Orthorhombic TaMnSb from first principles

The starting structure is that of NbCoAs (Pnma), with Co replaced by Mn, Nb replaced by Ta, and As replaced by Sb.

Method
VASP relaxed the atoms and the lattice in PBE, with PBE PAW potentials (Mn_pv, Sb, Ta_pv), a 520 eV cutoff, Gaussian smearing of 0.1 eV and 4×6×4 k-points along the computed cell's own vectors. The spins are collinear and spin–orbit coupling is left out, so no moment has an orbital part. An atom's moment is the part within a sphere round it, so the atoms' moments needn't add up to the cell's. In a test, a search of spin orders like the one below ended with antiparallel spins for three in four known antiferromagnets, and with parallel ones for seven in eight ferromagnets.

Computing times, on virtual CPUs of a shared Intel Xeon server
Method | k-points | Work | Runs | Total CPU time
PBE (VASP) | 4×6×4 | 1 cell of 12 atoms, relaxed | 8 | 20 h
A total includes any relaxation, mostly from another method's geometry, and further runs for band edges, spin states, other properties or references, whose cells and meshes can differ.

The PBE formation energy is against the pure elements, each relaxed by the same method, and has no fitted corrections. In a test on known compounds, such values lay typically 0.05 eV per atom from measured enthalpies, and over 0.18 in one case of ten.

Results
Net spin moment of the 12-atom cell: PBE gives 0.00 μB
Formation energy: PBE gives 0.107 eV/atom
Volume: PBE gives 17.17 Å³ per atom

In PBE the state given has no atom with a moment of 0.1 μB or more, and no gap or one of under 0.1 eV. Its spins started with sizes of 4 μB on Mn. The crystal was first relaxed from a start with parallel spins, and two other patterns of signs were then tried at that geometry. The first state is the one given. The nearest other had antiparallel spins that cancel, and lay within 1 meV per atom of Mn of it, above or below. So small a difference leaves the true order open. The relaxation kept the symmetry of the atoms and their starting spins. Any distortions of under 0.02 Å were then averaged out.

As the formation energy is positive, the crystal is unstable against its elements in this method.

Structure
The crystal is orthorhombic, Pnma (No. 62), with a = 6.473 Å, b = 4.220 Å, c = 7.543 Å. These and the sites are of the conventional cell, and the computed one has 12 atoms.

Element | Site | Position | Spin moment in PBE (μB)
Mn | 4c | 0.1214, 1/4, 0.5778 | 0.00
Sb | 4c | 0.2306, 1/4, 0.9123 | 0.00
Ta | 4c | 0.0138, 1/4, 0.2450 | 0.00